Relaxed structures: Au3Zn

Films of Au3Zn with (11-20) faces were cut to different thicknesses. Each has the bulk's composition, and bare surfaces. The in-plane lattice was held at the bulk's, and all atoms relaxed.

Au3Zn (P-6m2), relaxed in PBEsol:
{"group": "P-6m2", "cell": {"a": 2.909, "c": 8.9}, "sites": [["Au", "1a", 0, 0, 0], ["Au", "2h", "1/3", "2/3", 0.2677], ["Zn", "1b", 0, 0, 0.5]]}

The (11-20) surface of Au3Zn (P-6m2), 4.4 Å film, relaxed in r2SCAN:
12
Lattice="8.9463 0 0 0 5.0965 0 0 0 15.9088" pbc="T T F"
Au 2.373 0.959 6.537
Au 6.574 0.959 6.537
Zn 4.473 2.424 6.541
Au 0 2.44 6.554
Au 2.413 3.497 7.954
Au 6.533 3.497 7.954
Au 0 4.985 7.954
Zn 4.473 5.036 7.954
Au 2.373 0.959 9.372
Au 6.574 0.959 9.372
Au 0 2.44 9.355
Zn 4.473 2.424 9.368

The (11-20) surface of Au3Zn (P-6m2), 4.4 Å film, relaxed in PBEsol:
12
Lattice="8.8999 0 0 0 5.0381 0 0 0 15.9088" pbc="T T F"
Au 2.337 0.935 6.56
Au 6.563 0.935 6.56
Au 0 2.435 6.569
Zn 4.45 2.393 6.566
Au 2.378 3.45 7.954
Au 6.522 3.45 7.954
Au 0 4.951 7.954
Zn 4.45 4.981 7.954
Au 2.337 0.935 9.348
Au 6.563 0.935 9.348
Au 0 2.435 9.34
Zn 4.45 2.393 9.343

The (11-20) surface of Au3Zn (P-6m2), 5.8 Å film, relaxed in r2SCAN:
16
Lattice="8.9463 0 0 0 5.0965 0 0 0 17.3632" pbc="T T F"
Zn 4.473 2.355 6.448
Au 2.361 0.966 6.737
Au 6.586 0.966 6.737
Au 0 2.412 6.733
Au 2.474 3.516 7.561
Au 6.472 3.516 7.561
Au 0 4.939 7.73
Zn 4.473 0.016 7.929
Zn 4.473 2.564 9.434
Au 0 2.391 9.633
Au 2.474 0.968 9.802
Au 6.472 0.968 9.802
Au 2.361 3.515 10.626
Au 6.586 3.515 10.626
Au 0 4.96 10.63
Zn 4.473 4.903 10.915

The (11-20) surface of Au3Zn (P-6m2), 5.8 Å film, relaxed in PBEsol:
16
Lattice="8.8999 0 0 0 5.0381 0 0 0 17.3632" pbc="T T F"
Zn 4.45 2.367 6.534
Au 2.336 0.938 6.714
Au 6.564 0.938 6.714
Au 0 2.407 6.708
Au 2.421 3.453 7.711
Au 6.479 3.453 7.711
Au 0 4.915 7.803
Zn 4.45 0.002 7.903
Zn 4.45 2.521 9.46
Au 0 2.396 9.56
Au 2.421 0.934 9.653
Au 6.479 0.934 9.653
Au 2.336 3.457 10.649
Au 6.564 3.457 10.649
Au 0 4.926 10.655
Zn 4.45 4.886 10.83

The (11-20) surface of Au3Zn (P-6m2), 7.3 Å film, relaxed in r2SCAN:
20
Lattice="8.9463 0 0 0 5.0965 0 0 0 18.8175" pbc="T T F"
Au 2.276 0.949 6.615
Au 6.67 0.949 6.615
Zn 4.473 2.264 6.724
Au 0 2.504 6.653
Zn 4.473 4.836 7.137
Au 2.376 3.472 7.861
Au 6.571 3.472 7.861
Au 0 5.085 7.951
Au 3.031 0.803 9.409
Au 5.915 0.803 9.409
Au 0 2.593 9.409
Zn 4.473 3.105 9.409
Au 0 5.085 10.866
Au 2.376 3.472 10.956
Au 6.571 3.472 10.956
Zn 4.473 4.836 11.68
Zn 4.473 2.264 12.093
Au 2.276 0.949 12.202
Au 6.67 0.949 12.202
Au 0 2.504 12.165

The (11-20) surface of Au3Zn (P-6m2), 7.3 Å film, relaxed in PBEsol:
20
Lattice="8.8999 0 0 0 5.0381 0 0 0 18.8175" pbc="T T F"
Au 2.284 0.93 6.621
Au 6.616 0.93 6.621
Zn 4.45 2.312 6.636
Au 0 2.464 6.667
Zn 4.45 4.888 7.486
Au 2.369 3.419 7.872
Au 6.531 3.419 7.872
Au 0 5.007 7.953
Au 2.654 0.833 9.409
Au 6.246 0.833 9.409
Au 0 2.526 9.409
Zn 4.45 2.807 9.409
Au 2.369 3.419 10.945
Au 6.531 3.419 10.945
Au 0 5.007 10.865
Zn 4.45 4.888 11.331
Au 2.284 0.93 12.196
Au 6.616 0.93 12.196
Zn 4.45 2.312 12.181
Au 0 2.464 12.151

The (11-20) surface of Au3Zn (P-6m2), 8.7 Å film, relaxed in r2SCAN:
24
Lattice="8.9463 0 0 0 5.0965 0 0 0 20.2719" pbc="T T F"
Zn 4.473 2.424 6.493
Au 2.34 1.003 6.618
Au 6.606 1.003 6.618
Au 0 2.488 6.692
Zn 4.473 0.01 7.749
Au 2.446 3.524 7.711
Au 6.501 3.524 7.711
Au 0 5.032 7.882
Zn 4.473 2.479 9.311
Au 2.467 0.738 9.528
Au 6.479 0.738 9.528
Au 0 2.52 9.503
Au 2.467 3.286 10.744
Au 6.479 3.286 10.744
Au 0 5.068 10.769
Zn 4.473 5.028 10.961
Au 0 2.483 12.39
Zn 4.473 2.558 12.523
Au 2.446 0.975 12.561
Au 6.501 0.975 12.561
Au 0 5.036 13.58
Au 2.34 3.552 13.654
Au 6.606 3.552 13.654
Zn 4.473 4.972 13.779

The (11-20) surface of Au3Zn (P-6m2), 8.7 Å film, relaxed in PBEsol:
24
Lattice="8.8999 0 0 0 5.0381 0 0 0 20.2719" pbc="T T F"
Zn 4.45 2.395 6.546
Au 2.324 0.961 6.654
Au 6.576 0.961 6.654
Au 0 2.447 6.704
Au 2.406 3.453 7.788
Au 6.494 3.453 7.788
Zn 4.45 5.024 7.784
Au 0 4.971 7.91
Zn 4.45 2.493 9.354
Au 2.422 0.786 9.514
Au 6.478 0.786 9.514
Au 0 2.501 9.489
Au 2.422 3.305 10.758
Au 6.478 3.305 10.758
Au 0 5.02 10.783
Zn 4.45 5.012 10.918
Au 0 2.452 12.362
Au 2.406 0.934 12.484
Au 6.494 0.934 12.484
Zn 4.45 2.505 12.488
Au 2.324 3.48 13.618
Au 6.576 3.48 13.618
Au 0 4.966 13.568
Zn 4.45 4.914 13.726
